Relaxed structures: BaBi2Al2O7

A uniaxial stress strained BaBi2Al2O7 along [0001]. Positive strain is tensile. Indices refer to the conventional cell of the ordered crystal (R32). The atoms and the rest of the lattice relaxed, so that the only stress is the imposed one.

BaBi2Al2O7 (R32), relaxed in PBEsol (VASP):
{"group": "R32", "cell": {"a": 5.503, "c": 24.112}, "sites": [["Al", "6c", 0, 0, 0.4276], ["Ba", "3a", 0, 0, 0], ["Bi", "6c", 0, 0, 0.2167], ["O", "3b", 0, 0, 0.5], ["O", "18f", 0.0086, 0.3895, 0.07]]}

BaBi2Al2O7 (R32), relaxed in r2SCAN (VASP):
{"group": "R32", "cell": {"a": 5.525, "c": 24.14}, "sites": [["Al", "6c", 0, 0, 0.428], ["Ba", "3a", 0, 0, 0], ["Bi", "6c", 0, 0, 0.2166], ["O", "3b", 0, 0, 0.5], ["O", "18f", 0.0091, 0.3957, 0.0704]]}

BaBi2Al2O7 (R32), relaxed in r2SCAN-L (VASP):
{"group": "R32", "cell": {"a": 5.52, "c": 24.118}, "sites": [["Al", "6c", 0, 0, 0.4279], ["Ba", "3a", 0, 0, 0], ["Bi", "6c", 0, 0, 0.2165], ["O", "3b", 0, 0, 0.5], ["O", "18f", 0.0096, 0.3942, 0.0702]]}

BaBi2Al2O7 (R32), -1% uniaxial strain along [0001], relaxed in HSE06 (VASP):
{"group": "R32", "cell": {"a": 5.534, "c": 24.018}, "sites": [["Al", "6c", 0, 0, 0.4278], ["Ba", "3a", 0, 0, 0], ["Bi", "6c", 0, 0, 0.2174], ["O", "3b", 0, 0, 0.5], ["O", "18f", 0.0086, 0.3969, 0.0702]]}

BaBi2Al2O7 (R32), -1% uniaxial strain along [0001], relaxed in PBEsol (VASP):
{"group": "R32", "cell": {"a": 5.513, "c": 23.871}, "sites": [["Al", "6c", 0, 0, 0.4271], ["Ba", "3a", 0, 0, 0], ["Bi", "6c", 0, 0, 0.2166], ["O", "3b", 0, 0, 0.5], ["O", "18f", 0.0081, 0.3906, 0.0695]]}

BaBi2Al2O7 (R32), -1% uniaxial strain along [0001], relaxed in r2SCAN (VASP):
{"group": "R32", "cell": {"a": 5.535, "c": 23.899}, "sites": [["Al", "6c", 0, 0, 0.4274], ["Ba", "3a", 0, 0, 0], ["Bi", "6c", 0, 0, 0.2165], ["O", "3b", 0, 0, 0.5], ["O", "18f", 0.0087, 0.3969, 0.0699]]}

BaBi2Al2O7 (R32), -1% uniaxial strain along [0001], relaxed in r2SCAN-L (VASP):
{"group": "R32", "cell": {"a": 5.53, "c": 23.877}, "sites": [["Al", "6c", 0, 0, 0.4273], ["Ba", "3a", 0, 0, 0], ["Bi", "6c", 0, 0, 0.2164], ["O", "3b", 0, 0, 0.5], ["O", "18f", 0.0091, 0.3953, 0.0697]]}

BaBi2Al2O7 (R32), -2% uniaxial strain along [0001], relaxed in HSE06 (VASP):
{"group": "R32", "cell": {"a": 5.543, "c": 23.776}, "sites": [["Al", "6c", 0, 0, 0.4272], ["Ba", "3a", 0, 0, 0], ["Bi", "6c", 0, 0, 0.2174], ["O", "3b", 0, 0, 0.5], ["O", "18f", 0.0082, 0.3978, 0.0698]]}

BaBi2Al2O7 (R32), -2% uniaxial strain along [0001], relaxed in PBEsol (VASP):
{"group": "R32", "cell": {"a": 5.523, "c": 23.63}, "sites": [["Al", "6c", 0, 0, 0.4265], ["Ba", "3a", 0, 0, 0], ["Bi", "6c", 0, 0, 0.2165], ["O", "3b", 0, 0, 0.5], ["O", "18f", 0.0076, 0.3918, 0.0691]]}

BaBi2Al2O7 (R32), -2% uniaxial strain along [0001], relaxed in r2SCAN (VASP):
{"group": "R32", "cell": {"a": 5.546, "c": 23.658}, "sites": [["Al", "6c", 0, 0, 0.4268], ["Ba", "3a", 0, 0, 0], ["Bi", "6c", 0, 0, 0.2165], ["O", "3b", 0, 0, 0.5], ["O", "18f", 0.0082, 0.3981, 0.0695]]}

BaBi2Al2O7 (R32), -2% uniaxial strain along [0001], relaxed in r2SCAN-L (VASP):
{"group": "R32", "cell": {"a": 5.54, "c": 23.636}, "sites": [["Al", "6c", 0, 0, 0.4267], ["Ba", "3a", 0, 0, 0], ["Bi", "6c", 0, 0, 0.2163], ["O", "3b", 0, 0, 0.5], ["O", "18f", 0.0086, 0.3965, 0.0692]]}

BaBi2Al2O7 (R32), -3% uniaxial strain along [0001], relaxed in HSE06 (VASP):
{"group": "R32", "cell": {"a": 5.553, "c": 23.533}, "sites": [["Al", "6c", 0, 0, 0.4266], ["Ba", "3a", 0, 0, 0], ["Bi", "6c", 0, 0, 0.2173], ["O", "3b", 0, 0, 0.5], ["O", "18f", 0.0078, 0.3988, 0.0693]]}

BaBi2Al2O7 (R32), -3% uniaxial strain along [0001], relaxed in PBEsol (VASP):
{"group": "R32", "cell": {"a": 5.534, "c": 23.389}, "sites": [["Al", "6c", 0, 0, 0.4259], ["Ba", "3a", 0, 0, 0], ["Bi", "6c", 0, 0, 0.2164], ["O", "3b", 0, 0, 0.5], ["O", "18f", 0.0071, 0.3929, 0.0686]]}

BaBi2Al2O7 (R32), -3% uniaxial strain along [0001], relaxed in r2SCAN (VASP):
{"group": "R32", "cell": {"a": 5.556, "c": 23.416}, "sites": [["Al", "6c", 0, 0, 0.4262], ["Ba", "3a", 0, 0, 0], ["Bi", "6c", 0, 0, 0.2164], ["O", "3b", 0, 0, 0.5], ["O", "18f", 0.0077, 0.3993, 0.069]]}

BaBi2Al2O7 (R32), -3% uniaxial strain along [0001], relaxed in r2SCAN-L (VASP):
{"group": "R32", "cell": {"a": 5.551, "c": 23.395}, "sites": [["Al", "6c", 0, 0, 0.4262], ["Ba", "3a", 0, 0, 0], ["Bi", "6c", 0, 0, 0.2163], ["O", "3b", 0, 0, 0.5], ["O", "18f", 0.0081, 0.3978, 0.0688]]}

BaBi2Al2O7 (R32), -3% uniaxial strain along [0001], other dimensions held, relaxed in HSE06 (VASP):
{"group": "R32", "cell": {"a": 5.525, "c": 23.533}, "sites": [["Al", "6c", 0, 0, 0.4266], ["Ba", "3a", 0, 0, 0], ["Bi", "6c", 0, 0, 0.2168], ["O", "3b", 0, 0, 0.5], ["O", "18f", 0.0072, 0.3969, 0.0694]]}

BaBi2Al2O7 (R32), -3% uniaxial strain along [0001], other dimensions held, relaxed in PBEsol (VASP):
{"group": "R32", "cell": {"a": 5.503, "c": 23.389}, "sites": [["Al", "6c", 0, 0, 0.4259], ["Ba", "3a", 0, 0, 0], ["Bi", "6c", 0, 0, 0.2158], ["O", "3b", 0, 0, 0.5], ["O", "18f", 0.0063, 0.3908, 0.0688]]}

BaBi2Al2O7 (R32), -3% uniaxial strain along [0001], other dimensions held, relaxed in r2SCAN (VASP):
{"group": "R32", "cell": {"a": 5.525, "c": 23.416}, "sites": [["Al", "6c", 0, 0, 0.4263], ["Ba", "3a", 0, 0, 0], ["Bi", "6c", 0, 0, 0.2158], ["O", "3b", 0, 0, 0.5], ["O", "18f", 0.0071, 0.3971, 0.0691]]}

BaBi2Al2O7 (R32), -3% uniaxial strain along [0001], other dimensions held, relaxed in r2SCAN-L (VASP):
{"group": "R32", "cell": {"a": 5.52, "c": 23.395}, "sites": [["Al", "6c", 0, 0, 0.4262], ["Ba", "3a", 0, 0, 0], ["Bi", "6c", 0, 0, 0.2157], ["O", "3b", 0, 0, 0.5], ["O", "18f", 0.0074, 0.3958, 0.0689]]}
